Relaxed structures: Li4Pt3Pd3B2

One point defect at a time was put into Li4Pt3Pd3B2: B vacancy (site 1 of 2); Li-on-Pt antisite (site 1 of 3). The perfect cell has 24 atoms. Its lattice was held, and the atoms relaxed.

Li4Pt3Pd3B2 (P21), relaxed in PBEsol (VASP):
{"group": "P2_1", "cell": {"a": 6.655, "b": 6.892, "c": 6.679, "beta": 90.04}, "sites": [["B", "2a", 0.1083, 0.617, 0.9041], ["B", "2a", 0.3784, 0.3743, 0.3761], ["Li", "2a", 0.049, 0.0587, 0.7004], ["Li", "2a", 0.1991, 0.8126, 0.4414], ["Li", "2a", 0.2983, 0.1955, 0.9523], ["Li", "2a", 0.447, 0.9385, 0.1918], ["Pd", "2a", 0.1129, 0.2039, 0.3128], ["Pd", "2a", 0.2012, 0.4495, 0.6325], ["Pd", "2a", 0.3605, 0.8002, 0.796], ["Pt", "2a", 0.0717, 0.8721, 0.0736], ["Pt", "2a", 0.3229, 0.5536, 0.1261], ["Pt", "2a", 0.439, 0.1241, 0.5504]]}

A neutral B vacancy (site 1 of 2) in Li4Pt3Pd3B2 (P21), 24-atom cell, relaxed in PBEsol (VASP):
23
Lattice="0.0022 0 6.6547 6.6786 0 0.0022 0 6.8925 0" pbc="T T T"
Pt 6.37 2.411 0.294
Li 2.001 3.845 0.363
Pd 4.614 4.834 0.789
Li 3.733 2.144 1.291
Pd 2.421 6.594 1.356
Pt 5.858 0.33 2.001
Li 0.353 4.775 2.019
Pd 1.349 2.034 2.42
B 4.164 6.075 2.498
Li 5.43 3.001 2.911
Pt 2.982 4.332 2.945
Pt 3.737 0.877 3.728
Li 1.264 6.464 3.699
B 2.529 2.574 4.128
Pd 5.33 5.509 4.254
Li 6.311 1.291 4.568
Pt 0.848 3.807 4.587
Pd 4.263 3.114 5.309
Li 2.892 5.613 5.383
Pd 2.017 1.398 5.849
B 6.126 4.289 6.073
Li 4.592 0.436 6.279
Pt 0.299 6.168 6.371

A neutral Li-on-Pt antisite (site 1 of 3) in Li4Pt3Pd3B2 (P21), 24-atom cell, relaxed in PBEsol (VASP):
24
Lattice="0.0022 0 6.6547 6.6786 0 0.0022 0 6.8925 0" pbc="T T T"
Pt 6.257 2.614 0.372
Li 2.032 3.868 0.423
B 0.724 0.865 0.713
Pd 4.531 4.74 0.899
Li 3.638 2.032 1.317
Pd 2.387 6.502 1.304
Li 0.312 4.804 1.93
Pt 5.916 0.362 2.121
Pd 1.262 2.191 2.489
B 4.149 6.11 2.464
Li 5.276 2.952 2.9
Pt 2.931 4.381 3.077
Li 1.332 6.558 3.677
Pt 3.799 0.787 3.815
B 2.714 2.515 3.948
Pd 5.394 5.382 4.142
Li 6.282 1.264 4.635
Li 0.884 3.754 4.65
Pd 4.205 3.144 5.329
Li 3.027 5.647 5.421
Pd 2.019 1.447 5.748
B 5.892 4.411 6.02
Pt 0.472 6.031 6.098
Li 4.736 0.35 6.39
